Monoclinic C4Te6 from first principles

C4Te6 was built from C4S6 (P21/c) by replacing S by Te.

The geometry is from rVV10 (our DFT code, 420 eV cutoff) under symmetry constraints. Single-point runs followed with the hybrid HSE06+D3(BJ) (VASP) and r2SCAN+D3(BJ) (GPAW).

Computing times, on virtual CPUs of a shared AMD EPYC server
Method | k-points | One run
rVV10 (our DFT code) | 4×3×2 | 39 s on 2 CPUs
r2SCAN+D3(BJ) (GPAW) | 4×3×2 | not given
MGGAC (VASP) | 4×3×2 | not given
CAM-B3LYP (VASP) | 2×2×1 | not given
HSE06+D3(BJ) (VASP) | 3×2×2 | not given
One run is the wall time to compute the 20-atom cell from scratch, at fixed geometry with those k-points, plus any analysis of its bands, orbitals and charges, which differs between methods. Semilocal runs correct the energies, forces and stresses of HSE06+D3(BJ) (VASP) for a coarse k-mesh, and a single run's time leaves them out.

Spin-orbit coupling is left out of the properties listed below, though the crystal holds Te. The formation energy's elemental references include diamond-cubic C. The HSE06+D3(BJ) k-mesh is coarse, which can put its gap about 0.05 eV off.

data_C4Te6
_symmetry_space_group_name_H-M 'P21/c'
_symmetry_Int_Tables_number 14
_cell_length_a 6.885
_cell_length_b 7.235
_cell_length_c 11.389
_cell_angle_alpha 90
_cell_angle_beta 104.21
_cell_angle_gamma 90
loop_
_atom_site_label
_atom_site_fract_x
_atom_site_fract_y
_atom_site_fract_z
C1 0.9336 0.4876 0.0344
C2 0.2184 0.1679 0.1057
Te1 0.0413 0.7569 0.3454
Te2 0.6056 0.4568 0.3016
Te3 0.3026 0.1825 0.4697

Property | rVV10 | HSE06+D3(BJ) | r2SCAN+D3(BJ)
Band gap (eV) | 0.41 | 0.94 | 0.57
Formation energy (eV/atom) | 0.813 | n/a | n/a
Volume per atom (Å³) | 27.50 | n/a | n/a
Harmonic-mean electron mass (m_e) | 0.643 | 0.659 | 0.648
Highest TO phonon at Γ (cm⁻¹) | 1379 | n/a | n/a

In rVV10 the gap is direct; the valence edge is mainly Te p; the conduction edge is mainly C p and Te p. CAM-B3LYP typically makes a semiconductor's gap 2.5 eV too wide. The hybrid CAM-B3LYP in the program VASP disagrees on the band gap, giving 3.49 eV. The machine-learned potential MACE-MPA-0+D3(BJ) has no result, as it relaxes the crystal to another structure.

At 0 K, rVV10 finds almost no stiffness against one strain. In rVV10 it is unstable against its elements.